Computed properties of Zr6RuSe (P-1)

This crystal was built from Zr6RuO (P-1) by replacing O by Se.

r2SCAN: meta-GGA DFT (our DFT code), gave the structure
HSE06: hybrid DFT (our DFT code), relaxed for itself
PBEsol: plane-wave DFT (our DFT code), relaxed for itself
MACE-MPA-0: machine-learned potential, relaxed for itself

Computing times, on virtual CPUs of a shared AMD EPYC server
Method | k-points | One run
r2SCAN (our DFT code) | 9×7×8 | 2.7 min on 4 CPUs
r2SCAN (GPAW) | 9×7×8 | not given
PBEsol (our DFT code) | 9×7×8 | 2.9 min on 1 CPU
r2SCAN (our DFT code, second run) | 9×7×8 | 2 min on 2 CPUs
HSE06 (our DFT code) | 7×6×7 | 2.9 min on 8 CPUs
MACE-MPA-0 | n/a | under 1 s on 1 CPU
One run is the wall time to compute the 8-atom cell from scratch, at fixed geometry with those k-points, plus any analysis of its bands, orbitals and charges, which differs between methods.

HSE06 tends to make a metal's bands too wide and its moments too large, so a GGA is often nearer to measurement. The density of states is a broadened average over interpolated bands, and can be 20% or more from the value at the Fermi level itself.

Property | r2SCAN | HSE06 | PBEsol | MACE-MPA-0
Formation energy (eV/atom) | −0.361 | −0.390 | −0.319 | −0.296
Volume per atom (Å³) | 21.86 | 21.67 | 21.06 | 21.58
Bulk modulus (GPa) | n/a | n/a | 108 | 107
Density of states at E_F (states/eV per atom) | 0.68 | 0.43 | 0.80 | n/a
Shear modulus (GPa) | n/a | n/a | 30 | 30
Debye temperature from elasticity (K) | n/a | n/a | 249 | 248
Highest phonon at Γ (cm⁻¹) | n/a | n/a | 319 | 278

It has no band gap in r2SCAN, and the states at the Fermi level are mainly Zr d. It has none in HSE06 either.

At 0 K, PBEsol finds no imaginary vibration at the zone centre, though MACE-MPA-0 finds it unstable, with imaginary vibration at the zone centre (down to 39i cm⁻¹).

The crystal is triclinic, P-1 (No. 2), with a = 5.362 Å, b = 5.922 Å, c = 6.023 Å, α = 82.4°, β = 87.4°, γ = 67.3°. Its sites are Se 1h (1/2, 1/2, 1/2); Zr 2i (0.050, 0.784, 0.645), 2i (0.244, 0.503, 0.139), 2i (0.397, 0.128, 0.736); Ru 1a (0, 0, 0).